Relaxed structures: HgPbS2

Hydrostatic pressure was applied to HgPbS2. The atoms and the lattice relaxed at each pressure.

HgPbS2 (P-4m2), relaxed in N12 (VASP):
{"group": "P-4m2", "cell": {"a": 4.389, "c": 6.265}, "sites": [["Hg", "1c", 0.5, 0.5, 0.5], ["Pb", "1a", 0, 0, 0], ["S", "2g", 0, 0.5, 0.717]]}

HgPbS2 (P-4m2), relaxed in rVV10 (VASP):
{"group": "P-4m2", "cell": {"a": 4.477, "c": 6.337}, "sites": [["Hg", "1c", 0.5, 0.5, 0.5], ["Pb", "1a", 0, 0, 0], ["S", "2g", 0, 0.5, 0.7186]]}

HgPbS2 (P-4m2), relaxed in PBE0+SOC (our DFT code):
{"group": "P-4m2", "cell": {"a": 4.379, "c": 6.327}, "sites": [["Hg", "1c", 0.5, 0.5, 0.5], ["Pb", "1a", 0, 0, 0], ["S", "2g", 0, 0.5, 0.7149]]}

HgPbS2 (P-4m2), relaxed in LDA (CP2K):
{"group": "P-4m2", "cell": {"a": 4.305, "c": 6.211}, "sites": [["Hg", "1c", 0.5, 0.5, 0.5], ["Pb", "1a", 0, 0, 0], ["S", "2g", 0, 0.5, 0.717]]}

HgPbS2 (P-4m2), at 0.5 GPa, relaxed in HSE06 (our DFT code):
{"group": "P-4m2", "cell": {"a": 4.384, "c": 6.308}, "sites": [["Hg", "1c", 0.5, 0.5, 0.5], ["Pb", "1a", 0, 0, 0], ["S", "2g", 0, 0.5, 0.7159]]}

HgPbS2 (P-4m2), at 0.5 GPa, relaxed in PBEsol (our DFT code):
{"group": "P-4m2", "cell": {"a": 4.342, "c": 6.254}, "sites": [["Hg", "1c", 0.5, 0.5, 0.5], ["Pb", "1a", 0, 0, 0], ["S", "2g", 0, 0.5, 0.7149]]}

HgPbS2 (P-4m2), at 0.5 GPa, relaxed in r2SCAN (our DFT code):
{"group": "P-4m2", "cell": {"a": 4.382, "c": 6.307}, "sites": [["Hg", "1c", 0.5, 0.5, 0.5], ["Pb", "1a", 0, 0, 0], ["S", "2g", 0, 0.5, 0.7157]]}

HgPbS2 (P-4m2), at 0.5 GPa, relaxed in N12 (VASP):
{"group": "P-4m2", "cell": {"a": 4.37, "c": 6.251}, "sites": [["Hg", "1c", 0.5, 0.5, 0.5], ["Pb", "1a", 0, 0, 0], ["S", "2g", 0, 0.5, 0.7169]]}

HgPbS2 (P-4m2), at 0.5 GPa, relaxed in rVV10 (VASP):
{"group": "P-4m2", "cell": {"a": 4.458, "c": 6.318}, "sites": [["Hg", "1c", 0.5, 0.5, 0.5], ["Pb", "1a", 0, 0, 0], ["S", "2g", 0, 0.5, 0.7184]]}

HgPbS2 (P-4m2), at 0.5 GPa, relaxed in PBE0+SOC (our DFT code):
{"group": "P-4m2", "cell": {"a": 4.361, "c": 6.315}, "sites": [["Hg", "1c", 0.5, 0.5, 0.5], ["Pb", "1a", 0, 0, 0], ["S", "2g", 0, 0.5, 0.7149]]}

HgPbS2 (P-4m2), at 0.5 GPa, relaxed in LDA (CP2K):
{"group": "P-4m2", "cell": {"a": 4.287, "c": 6.204}, "sites": [["Hg", "1c", 0.5, 0.5, 0.5], ["Pb", "1a", 0, 0, 0], ["S", "2g", 0, 0.5, 0.717]]}

HgPbS2 (P-4m2), at 1 GPa, relaxed in HSE06 (our DFT code):
{"group": "P-4m2", "cell": {"a": 4.366, "c": 6.296}, "sites": [["Hg", "1c", 0.5, 0.5, 0.5], ["Pb", "1a", 0, 0, 0], ["S", "2g", 0, 0.5, 0.7158]]}

HgPbS2 (P-4m2), at 1 GPa, relaxed in PBEsol (our DFT code):
{"group": "P-4m2", "cell": {"a": 4.324, "c": 6.245}, "sites": [["Hg", "1c", 0.5, 0.5, 0.5], ["Pb", "1a", 0, 0, 0], ["S", "2g", 0, 0.5, 0.7149]]}

HgPbS2 (P-4m2), at 1 GPa, relaxed in r2SCAN (our DFT code):
{"group": "P-4m2", "cell": {"a": 4.363, "c": 6.299}, "sites": [["Hg", "1c", 0.5, 0.5, 0.5], ["Pb", "1a", 0, 0, 0], ["S", "2g", 0, 0.5, 0.7157]]}

HgPbS2 (P-4m2), at 1 GPa, relaxed in N12 (VASP):
{"group": "P-4m2", "cell": {"a": 4.352, "c": 6.238}, "sites": [["Hg", "1c", 0.5, 0.5, 0.5], ["Pb", "1a", 0, 0, 0], ["S", "2g", 0, 0.5, 0.7169]]}

HgPbS2 (P-4m2), at 1 GPa, relaxed in rVV10 (VASP):
{"group": "P-4m2", "cell": {"a": 4.439, "c": 6.306}, "sites": [["Hg", "1c", 0.5, 0.5, 0.5], ["Pb", "1a", 0, 0, 0], ["S", "2g", 0, 0.5, 0.7183]]}

HgPbS2 (P-4m2), at 1 GPa, relaxed in PBE0+SOC (our DFT code):
{"group": "P-4m2", "cell": {"a": 4.342, "c": 6.306}, "sites": [["Hg", "1c", 0.5, 0.5, 0.5], ["Pb", "1a", 0, 0, 0], ["S", "2g", 0, 0.5, 0.7149]]}

HgPbS2 (P-4m2), at 1 GPa, relaxed in LDA (CP2K):
{"group": "P-4m2", "cell": {"a": 4.269, "c": 6.198}, "sites": [["Hg", "1c", 0.5, 0.5, 0.5], ["Pb", "1a", 0, 0, 0], ["S", "2g", 0, 0.5, 0.7171]]}

HgPbS2 (P-4m2), at 1.5 GPa, relaxed in HSE06 (our DFT code):
{"group": "P-4m2", "cell": {"a": 4.349, "c": 6.286}, "sites": [["Hg", "1c", 0.5, 0.5, 0.5], ["Pb", "1a", 0, 0, 0], ["S", "2g", 0, 0.5, 0.7158]]}

HgPbS2 (P-4m2), at 1.5 GPa, relaxed in PBEsol (our DFT code):
{"group": "P-4m2", "cell": {"a": 4.306, "c": 6.239}, "sites": [["Hg", "1c", 0.5, 0.5, 0.5], ["Pb", "1a", 0, 0, 0], ["S", "2g", 0, 0.5, 0.7149]]}

HgPbS2 (P-4m2), at 1.5 GPa, relaxed in r2SCAN (our DFT code):
{"group": "P-4m2", "cell": {"a": 4.344, "c": 6.294}, "sites": [["Hg", "1c", 0.5, 0.5, 0.5], ["Pb", "1a", 0, 0, 0], ["S", "2g", 0, 0.5, 0.7157]]}

HgPbS2 (P-4m2), at 1.5 GPa, relaxed in N12 (VASP):
{"group": "P-4m2", "cell": {"a": 4.334, "c": 6.227}, "sites": [["Hg", "1c", 0.5, 0.5, 0.5], ["Pb", "1a", 0, 0, 0], ["S", "2g", 0, 0.5, 0.7168]]}

HgPbS2 (P-4m2), at 1.5 GPa, relaxed in rVV10 (VASP):
{"group": "P-4m2", "cell": {"a": 4.42, "c": 6.295}, "sites": [["Hg", "1c", 0.5, 0.5, 0.5], ["Pb", "1a", 0, 0, 0], ["S", "2g", 0, 0.5, 0.7182]]}

HgPbS2 (P-4m2), at 1.5 GPa, relaxed in PBE0+SOC (our DFT code):
{"group": "P-4m2", "cell": {"a": 4.325, "c": 6.297}, "sites": [["Hg", "1c", 0.5, 0.5, 0.5], ["Pb", "1a", 0, 0, 0], ["S", "2g", 0, 0.5, 0.7149]]}

HgPbS2 (P-4m2), at 1.5 GPa, relaxed in LDA (CP2K):
{"group": "P-4m2", "cell": {"a": 4.252, "c": 6.195}, "sites": [["Hg", "1c", 0.5, 0.5, 0.5], ["Pb", "1a", 0, 0, 0], ["S", "2g", 0, 0.5, 0.7172]]}

HgPbS2 (P-4m2), at 2 GPa, relaxed in HSE06 (our DFT code):
{"group": "P-4m2", "cell": {"a": 4.332, "c": 6.277}, "sites": [["Hg", "1c", 0.5, 0.5, 0.5], ["Pb", "1a", 0, 0, 0], ["S", "2g", 0, 0.5, 0.7158]]}

HgPbS2 (P-4m2), at 2 GPa, relaxed in PBEsol (our DFT code):
{"group": "P-4m2", "cell": {"a": 4.287, "c": 6.235}, "sites": [["Hg", "1c", 0.5, 0.5, 0.5], ["Pb", "1a", 0, 0, 0], ["S", "2g", 0, 0.5, 0.715]]}

HgPbS2 (P-4m2), at 2 GPa, relaxed in r2SCAN (our DFT code):
{"group": "P-4m2", "cell": {"a": 4.324, "c": 6.292}, "sites": [["Hg", "1c", 0.5, 0.5, 0.5], ["Pb", "1a", 0, 0, 0], ["S", "2g", 0, 0.5, 0.7157]]}

HgPbS2 (P-4m2), at 2 GPa, relaxed in N12 (VASP):
{"group": "P-4m2", "cell": {"a": 4.317, "c": 6.217}, "sites": [["Hg", "1c", 0.5, 0.5, 0.5], ["Pb", "1a", 0, 0, 0], ["S", "2g", 0, 0.5, 0.7168]]}

HgPbS2 (P-4m2), at 2 GPa, relaxed in rVV10 (VASP):
{"group": "P-4m2", "cell": {"a": 4.4, "c": 6.289}, "sites": [["Hg", "1c", 0.5, 0.5, 0.5], ["Pb", "1a", 0, 0, 0], ["S", "2g", 0, 0.5, 0.7181]]}

HgPbS2 (P-4m2), at 2 GPa, relaxed in PBE0+SOC (our DFT code):
{"group": "P-4m2", "cell": {"a": 4.308, "c": 6.289}, "sites": [["Hg", "1c", 0.5, 0.5, 0.5], ["Pb", "1a", 0, 0, 0], ["S", "2g", 0, 0.5, 0.7149]]}

HgPbS2 (P-4m2), at 2 GPa, relaxed in LDA (CP2K):
{"group": "P-4m2", "cell": {"a": 4.234, "c": 6.195}, "sites": [["Hg", "1c", 0.5, 0.5, 0.5], ["Pb", "1a", 0, 0, 0], ["S", "2g", 0, 0.5, 0.7173]]}
